Relaxed structures: Ca2ZrPd9

One point defect at a time was put into Ca2ZrPd9: Ca vacancy; Zr-on-Ca antisite; Pd interstitial. The perfect cell has 24 atoms. Its lattice was held, and the atoms relaxed.

Ca2ZrPd9 (P4/mmm), relaxed in r2SCAN:
{"group": "P4/mmm", "cell": {"a": 4.057, "c": 12.204}, "sites": [["Ca", "2g", 0, 0, 0.3313], ["Pd", "1c", 0.5, 0.5, 0], ["Pd", "2e", 0, 0.5, 0.5], ["Pd", "2h", 0.5, 0.5, 0.3287], ["Pd", "4i", 0, 0.5, 0.1565], ["Zr", "1a", 0, 0, 0]]}

Ca2ZrPd9 (P4/mmm), relaxed in PBEsol:
{"group": "P4/mmm", "cell": {"a": 4.02, "c": 12.088}, "sites": [["Ca", "2g", 0, 0, 0.3314], ["Pd", "1c", 0.5, 0.5, 0], ["Pd", "2e", 0, 0.5, 0.5], ["Pd", "2h", 0.5, 0.5, 0.3289], ["Pd", "4i", 0, 0.5, 0.1574], ["Zr", "1a", 0, 0, 0]]}

A neutral Ca vacancy in Ca2ZrPd9 (P4/mmm), 24-atom cell, relaxed in r2SCAN:
{"group": "I4mm", "cell": {"a": 5.738, "c": 24.409}, "sites": [["Ca", "2a", 0, 0, 0.3342], ["Ca", "2a", 0, 0, 0.6661], ["Ca", "2a", 0, 0, 0.8297], ["Pd", "4b", 0, 0.5, 0.0021], ["Pd", "4b", 0, 0.5, 0.1637], ["Pd", "4b", 0, 0.5, 0.3341], ["Pd", "8c", 0.2397, 0.2397, 0.2451], ["Pd", "8c", 0.2437, 0.2437, 0.0818], ["Pd", "8c", 0.2499, 0.2499, 0.4227], ["Zr", "2a", 0, 0, 0.0004], ["Zr", "2a", 0, 0, 0.5055]]}

A neutral Ca vacancy in Ca2ZrPd9 (P4/mmm), 24-atom cell, relaxed in PBEsol:
{"group": "I4mm", "cell": {"a": 5.685, "c": 24.176}, "sites": [["Ca", "2a", 0, 0, 0.3342], ["Ca", "2a", 0, 0, 0.6661], ["Ca", "2a", 0, 0, 0.8298], ["Pd", "4b", 0, 0.5, 0.0022], ["Pd", "4b", 0, 0.5, 0.1643], ["Pd", "4b", 0, 0.5, 0.3335], ["Pd", "8c", 0.2396, 0.2396, 0.2449], ["Pd", "8c", 0.2436, 0.2436, 0.0825], ["Pd", "8c", 0.2499, 0.2499, 0.4222], ["Zr", "2a", 0, 0, 0.0006], ["Zr", "2a", 0, 0, 0.5051]]}

A neutral Zr-on-Ca antisite in Ca2ZrPd9 (P4/mmm), 24-atom cell, relaxed in r2SCAN:
{"group": "I4mm", "cell": {"a": 5.738, "c": 24.409}, "sites": [["Ca", "2a", 0, 0, 0.3338], ["Ca", "2a", 0, 0, 0.6653], ["Ca", "2a", 0, 0, 0.8331], ["Pd", "4b", 0, 0.5, 0.0015], ["Pd", "4b", 0, 0.5, 0.1639], ["Pd", "4b", 0, 0.5, 0.3347], ["Pd", "8c", 0.2446, 0.2446, 0.2467], ["Pd", "8c", 0.2452, 0.2452, 0.081], ["Pd", "8c", 0.25, 0.25, 0.4221], ["Zr", "2a", 0, 0, 0.0007], ["Zr", "2a", 0, 0, 0.1675], ["Zr", "2a", 0, 0, 0.5002]]}

A neutral Zr-on-Ca antisite in Ca2ZrPd9 (P4/mmm), 24-atom cell, relaxed in PBEsol:
{"group": "I4mm", "cell": {"a": 5.685, "c": 24.176}, "sites": [["Ca", "2a", 0, 0, 0.3338], ["Ca", "2a", 0, 0, 0.6655], ["Ca", "2a", 0, 0, 0.8331], ["Pd", "4b", 0, 0.5, 0.0014], ["Pd", "4b", 0, 0.5, 0.1642], ["Pd", "4b", 0, 0.5, 0.3345], ["Pd", "8c", 0.2451, 0.2451, 0.2471], ["Pd", "8c", 0.2457, 0.2457, 0.0812], ["Pd", "8c", 0.25, 0.25, 0.4216], ["Zr", "2a", 0, 0, 0.0005], ["Zr", "2a", 0, 0, 0.1673], ["Zr", "2a", 0, 0, 0.5001]]}

A neutral Pd interstitial in Ca2ZrPd9 (P4/mmm), 24-atom cell, relaxed in r2SCAN:
{"group": "I4mm", "cell": {"a": 5.738, "c": 24.409}, "sites": [["Ca", "4b", 0, 0.5, 0.1669], ["Ca", "4b", 0, 0.5, 0.3379], ["Pd", "2a", 0, 0, 0.0009], ["Pd", "2a", 0, 0, 0.1227], ["Pd", "2a", 0, 0, 0.2188], ["Pd", "2a", 0, 0, 0.3359], ["Pd", "2a", 0, 0, 0.4921], ["Pd", "2a", 0, 0, 0.6633], ["Pd", "2a", 0, 0, 0.8439], ["Pd", "8c", 0.223, 0.223, 0.7581], ["Pd", "8c", 0.2303, 0.2303, 0.5721], ["Pd", "8c", 0.2484, 0.2484, 0.9208], ["Zr", "4b", 0, 0.5, 0.4967]]}

A neutral Pd interstitial in Ca2ZrPd9 (P4/mmm), 24-atom cell, relaxed in PBEsol:
{"group": "I4mm", "cell": {"a": 5.685, "c": 24.176}, "sites": [["Ca", "4b", 0, 0.5, 0.1669], ["Ca", "4b", 0, 0.5, 0.3382], ["Pd", "2a", 0, 0, 0.0008], ["Pd", "2a", 0, 0, 0.1224], ["Pd", "2a", 0, 0, 0.2182], ["Pd", "2a", 0, 0, 0.3355], ["Pd", "2a", 0, 0, 0.4923], ["Pd", "2a", 0, 0, 0.6638], ["Pd", "2a", 0, 0, 0.8436], ["Pd", "8c", 0.2236, 0.2236, 0.7583], ["Pd", "8c", 0.2301, 0.2301, 0.5725], ["Pd", "8c", 0.2487, 0.2487, 0.9204], ["Zr", "4b", 0, 0.5, 0.4966]]}
